Tetragonal Cu8Sb3As from first principles

The starting structure is that of Cu2Sb (P4/nmm), with 1/4 of the Sb replaced by As in one ordered arrangement.

How was it computed?
The geometry is from PBEsol (VASP, 500 eV cutoff) under symmetry constraints. Values from the machine-learned potential SevenNet-l3i5 follow a separate relaxation.

Computing times, on virtual CPUs of a shared server
Method | k-points | One run
PBEsol (VASP) | 9×9×3 | 3.5 min on 2 CPUs
r2SCAN (VASP) | 9×9×3 | 4.4 min on 8 CPUs
SevenNet-l3i5 | n/a | 1 s on 1 CPU
One run is the wall time to compute the 12-atom cell from scratch, at fixed geometry with those k-points, plus any analysis of its bands, orbitals and charges, which differs between methods.

The density of states is a broadened average over interpolated bands, and can be 20% or more from the value at the Fermi level itself.

Where are the atoms?
data_Cu8Sb3As
_symmetry_space_group_name_H-M 'P4mm'
_symmetry_Int_Tables_number 99
_cell_length_a 3.914
_cell_length_b 3.914
_cell_length_c 11.999
_cell_angle_alpha 90
_cell_angle_beta 90
_cell_angle_gamma 90
loop_
_atom_site_label
_atom_site_fract_x
_atom_site_fract_y
_atom_site_fract_z
Cu1 0 0.5 0.9914
Cu2 0.5 0.5 0.1281
Cu3 0 0 0.3678
Cu4 0 0.5 0.5033
Cu5 0.5 0.5 0.646
Cu6 0 0 0.8634
As1 0.5 0.5 0.8559
Sb1 0.5 0.5 0.3469
Sb2 0 0 0.1485
Sb3 0 0 0.654

What does the calculation predict?
Formation energy (eV/atom): PBEsol gives 0.006, SevenNet-l3i5 gives 0.018
Volume per atom (Å³): PBEsol gives 15.32, SevenNet-l3i5 gives 15.98
Bulk modulus (GPa): SevenNet-l3i5 gives 90
Density of states within 0.4 eV of E_F (states/eV per atom): PBEsol gives 0.30

It has no band gap in PBEsol, and the states at the Fermi level are mainly Cu d and Sb p.

What is known of its stability?
At 0 K, SevenNet-l3i5 finds no imaginary vibration in a supercell of 48 atoms.